Relaxed structures: AgCuO2

In AgCuO2, one Cu atom in 8 was replaced by Zn or Cd. All runs used one cell of 32 atoms, in which the atoms and the lattice relaxed.

AgCuO2 (P63/mmc), spin-polarized, relaxed in r2SCAN:
{"group": "P6_3/mmc", "cell": {"a": 2.963, "c": 12.309}, "sites": [["Ag", "2d", "1/3", "2/3", 0.75], ["Cu", "2a", 0, 0, 0], ["O", "4f", "1/3", "2/3", 0.5821]]}

AgCuO2 (P63/mmc), spin-polarized, relaxed in PBEsol (doubtful):
{"group": "P6_3/mmc", "cell": {"a": 2.962, "c": 12.172}, "sites": [["Ag", "2d", "1/3", "2/3", 0.75], ["Cu", "2a", 0, 0, 0], ["O", "4f", "1/3", "2/3", 0.5828]]}

AgCuO2 (P63/mmc), spin-polarized, relaxed in r2SCAN+D3(BJ)-ATM:
{"group": "P6_3/mmc", "cell": {"a": 2.953, "c": 12.295}, "sites": [["Ag", "2d", "1/3", "2/3", 0.75], ["Cu", "2a", 0, 0, 0], ["O", "4f", "1/3", "2/3", 0.5823]]}

AgCuO2 (P63/mmc), spin-polarized, relaxed in HSE06:
{"group": "P6_3/mmc", "cell": {"a": 2.97, "c": 12.284}, "sites": [["Ag", "2c", "1/3", "2/3", 0.25], ["Cu", "2a", 0, 0, 0], ["O", "4f", "1/3", "2/3", 0.0811]]}

AgCuO2 (P63/mmc), spin-polarized, relaxed in HISS:
{"group": "P6_3/mmc", "cell": {"a": 2.949, "c": 12.228}, "sites": [["Ag", "2d", "1/3", "2/3", 0.75], ["Cu", "2a", 0, 0, 0], ["O", "4f", "1/3", "2/3", 0.5807]]}

Zn substituting for Cu in AgCuO2 (P63/mmc), 1 in 8, spin-polarized, relaxed in r2SCAN:
{"group": "P-3m1", "cell": {"a": 5.946, "c": 12.281}, "sites": [["Ag", "2d", "1/3", "2/3", 0.7498], ["Ag", "6i", 0.168, 0.3361, 0.25], ["Cu", "1b", 0, 0, 0.5], ["Cu", "3e", 0, 0.5, 0], ["Cu", "3f", 0, 0.5, 0.5], ["O", "2d", "1/3", "2/3", 0.5818], ["O", "2d", "1/3", "2/3", 0.9171], ["O", "6i", 0.1665, 0.333, 0.418], ["O", "6i", 0.1711, 0.3421, 0.0833], ["Zn", "1a", 0, 0, 0]]}

Zn substituting for Cu in AgCuO2 (P63/mmc), 1 in 8, spin-polarized, relaxed in PBEsol (doubtful):
{"group": "P-3m1", "cell": {"a": 5.945, "c": 12.15}, "sites": [["Ag", "2d", "1/3", "2/3", 0.7479], ["Ag", "6i", 0.1671, 0.3342, 0.2496], ["Cu", "1b", 0, 0, 0.5], ["Cu", "3e", 0, 0.5, 0], ["Cu", "3f", 0, 0.5, 0.5], ["O", "2d", "1/3", "2/3", 0.5812], ["O", "2d", "1/3", "2/3", 0.9135], ["O", "6i", 0.166, 0.332, 0.4171], ["O", "6i", 0.175, 0.3499, 0.0821], ["Zn", "1a", 0, 0, 0]]}

Zn substituting for Cu in AgCuO2 (P63/mmc), 1 in 8, spin-polarized, relaxed in r2SCAN+D3(BJ)-ATM:
{"group": "P-3m1", "cell": {"a": 5.926, "c": 12.269}, "sites": [["Ag", "2d", "1/3", "2/3", 0.7498], ["Ag", "6i", 0.168, 0.336, 0.25], ["Cu", "1b", 0, 0, 0.5], ["Cu", "3e", 0, 0.5, 0], ["Cu", "3f", 0, 0.5, 0.5], ["O", "2d", "1/3", "2/3", 0.5819], ["O", "2d", "1/3", "2/3", 0.9169], ["O", "6i", 0.1665, 0.3329, 0.4179], ["O", "6i", 0.1711, 0.3422, 0.0835], ["Zn", "1a", 0, 0, 0]]}

Zn substituting for Cu in AgCuO2 (P63/mmc), 1 in 8, spin-polarized, relaxed in HSE06:
{"group": "P-3m1", "cell": {"a": 5.968, "c": 12.253}, "sites": [["Ag", "2d", "1/3", "2/3", 0.7497], ["Ag", "6i", 0.169, 0.3381, 0.2501], ["Cu", "1b", 0, 0, 0.5], ["Cu", "3e", 0, 0.5, 0], ["Cu", "3f", 0, 0.5, 0.5], ["O", "2d", "1/3", "2/3", 0.5806], ["O", "2d", "1/3", "2/3", 0.9183], ["O", "6i", 0.1665, 0.333, 0.4191], ["O", "6i", 0.1714, 0.3429, 0.0827], ["Zn", "1a", 0, 0, 0]]}

Zn substituting for Cu in AgCuO2 (P63/mmc), 1 in 8, spin-polarized, relaxed in HISS:
{"group": "P-3m1", "cell": {"a": 5.927, "c": 12.194}, "sites": [["Ag", "2d", "1/3", "2/3", 0.7498], ["Ag", "6i", 0.169, 0.3381, 0.25], ["Cu", "1b", 0, 0, 0.5], ["Cu", "3e", 0, 0.5, 0], ["Cu", "3f", 0, 0.5, 0.5], ["O", "2d", "1/3", "2/3", 0.5802], ["O", "2d", "1/3", "2/3", 0.9186], ["O", "6i", 0.1665, 0.3329, 0.4194], ["O", "6i", 0.1719, 0.3438, 0.0827], ["Zn", "1a", 0, 0, 0]]}

Cd substituting for Cu in AgCuO2 (P63/mmc), 1 in 8, spin-polarized, relaxed in r2SCAN:
{"group": "P-3m1", "cell": {"a": 6.02, "c": 12.331}, "sites": [["Ag", "2d", "1/3", "2/3", 0.7492], ["Ag", "6i", 0.17, 0.3401, 0.2528], ["Cd", "1a", 0, 0, 0], ["Cu", "1b", 0, 0, 0.5], ["Cu", "3e", 0, 0.5, 0], ["Cu", "3f", 0, 0.5, 0.5], ["O", "2d", "1/3", "2/3", 0.5812], ["O", "2d", "1/3", "2/3", 0.9168], ["O", "6i", 0.1664, 0.3328, 0.4197], ["O", "6i", 0.1809, 0.3619, 0.0869]]}

Cd substituting for Cu in AgCuO2 (P63/mmc), 1 in 8, spin-polarized, relaxed in PBEsol (doubtful):
{"group": "P-3m1", "cell": {"a": 6.033, "c": 12.137}, "sites": [["Ag", "2d", "1/3", "2/3", 0.7469], ["Ag", "6i", 0.1689, 0.3378, 0.2517], ["Cd", "1a", 0, 0, 0], ["Cu", "1b", 0, 0, 0.5], ["Cu", "3e", 0, 0.5, 0], ["Cu", "3f", 0, 0.5, 0.5], ["O", "2d", "1/3", "2/3", 0.58], ["O", "2d", "1/3", "2/3", 0.9124], ["O", "6i", 0.1659, 0.3318, 0.4191], ["O", "6i", 0.1854, 0.3709, 0.0849]]}

Cd substituting for Cu in AgCuO2 (P63/mmc), 1 in 8, spin-polarized, relaxed in r2SCAN+D3(BJ)-ATM:
{"group": "P-3m1", "cell": {"a": 5.998, "c": 12.318}, "sites": [["Ag", "2d", "1/3", "2/3", 0.7493], ["Ag", "6i", 0.1699, 0.3399, 0.2528], ["Cd", "1a", 0, 0, 0], ["Cu", "1b", 0, 0, 0.5], ["Cu", "3e", 0, 0.5, 0], ["Cu", "3f", 0, 0.5, 0.5], ["O", "2d", "1/3", "2/3", 0.5814], ["O", "2d", "1/3", "2/3", 0.9167], ["O", "6i", 0.1665, 0.333, 0.4196], ["O", "6i", 0.181, 0.362, 0.0871]]}

Cd substituting for Cu in AgCuO2 (P63/mmc), 1 in 8, spin-polarized, relaxed in HSE06:
{"group": "P-3m1", "cell": {"a": 6.038, "c": 12.303}, "sites": [["Ag", "2d", "1/3", "2/3", 0.7491], ["Ag", "6i", 0.1705, 0.341, 0.2526], ["Cd", "1a", 0, 0, 0], ["Cu", "1b", 0, 0, 0.5], ["Cu", "3e", 0, 0.5, 0], ["Cu", "3f", 0, 0.5, 0.5], ["O", "2d", "1/3", "2/3", 0.58], ["O", "2d", "1/3", "2/3", 0.9177], ["O", "6i", 0.1664, 0.3327, 0.4207], ["O", "6i", 0.1811, 0.3621, 0.0858]]}

Cd substituting for Cu in AgCuO2 (P63/mmc), 1 in 8, spin-polarized, relaxed in HISS:
{"group": "P-3m1", "cell": {"a": 5.995, "c": 12.25}, "sites": [["Ag", "2d", "1/3", "2/3", 0.7492], ["Ag", "6i", 0.1705, 0.3409, 0.2526], ["Cd", "1a", 0, 0, 0], ["Cu", "1b", 0, 0, 0.5], ["Cu", "3e", 0, 0.5, 0], ["Cu", "3f", 0, 0.5, 0.5], ["O", "2d", "1/3", "2/3", 0.5797], ["O", "2d", "1/3", "2/3", 0.918], ["O", "6i", 0.1665, 0.3331, 0.421], ["O", "6i", 0.1813, 0.3625, 0.0855]]}
